Cu2NiBi (Fm-3m)

This crystal was derived from Cu2NiSn (Fm-3m; itself made from Cu3Sn by substitution) by replacing Sn by Bi.

How was it computed?
GPAW relaxed the cell in PBEsol, with GPAW's PBE PAW data sets, plane waves to 600 eV, Gaussian smearing of 0.1 eV. A copy was also relaxed with the machine-learned potential SevenNet-l3i5, r2SCAN+rVV10 (our DFT code) and optB88-vdW (VASP).

Computing times, on virtual CPUs of a shared Intel Xeon (Granite Rapids) server
Method | k-points | One run
PBEsol (GPAW) | 10×10×10 | 1.7 min on 1 CPU
optB88-vdW (VASP) | 10×10×10 | not given
r2SCAN+rVV10 (our DFT code) | 10×10×10 | not given
SevenNet-l3i5 | n/a | under 1 s on 1 CPU
One run is the wall time to compute the 4-atom cell from scratch, at fixed geometry with those k-points, plus any analysis of its bands, orbitals and charges, which differs between methods.

A machine-learned potential finds that this structure, once disturbed, distorts and gains at least 192 meV per atom. The density of states is a broadened average over interpolated bands, and can be 20% or more from the value at the Fermi level itself. The properties listed below are for a state with no moment on Ni. The Fermi velocity is from interpolated bands, which at times puts it 10 to 20% too low.

Where are the atoms?
The crystal is cubic, Fm-3m (No. 225), with a = 6.201 Å. Its sites are Ni 4b (0, 0, 1/2); Cu 8c (1/4, 1/4, 1/4); Bi 4a (0, 0, 0).

What does the calculation predict?
Property | PBEsol | SevenNet-l3i5 | r2SCAN+rVV10 | optB88-vdW
Formation energy (eV/atom) | 0.294 | 0.298 | 0.368 | 0.305
Volume per atom (Å³) | 14.91 | 15.42 | 14.87 | 15.78
Density of states at E_F (states/eV per atom) | 0.37 | n/a | 0.37 | 0.38
Highest phonon at Γ (cm⁻¹) | n/a | 120 | 162 | n/a
Mean Fermi velocity (10⁵ m/s) | 6.0 | n/a | 6.1 | 6.0

It has no band gap in PBEsol.

What is known of its stability?
At 0 K, PBEsol in our DFT code finds it unstable against strain, though local-orbital PBEsol in the program SIESTA finds no imaginary vibration at the zone centre. In PBEsol it is unstable against its elements.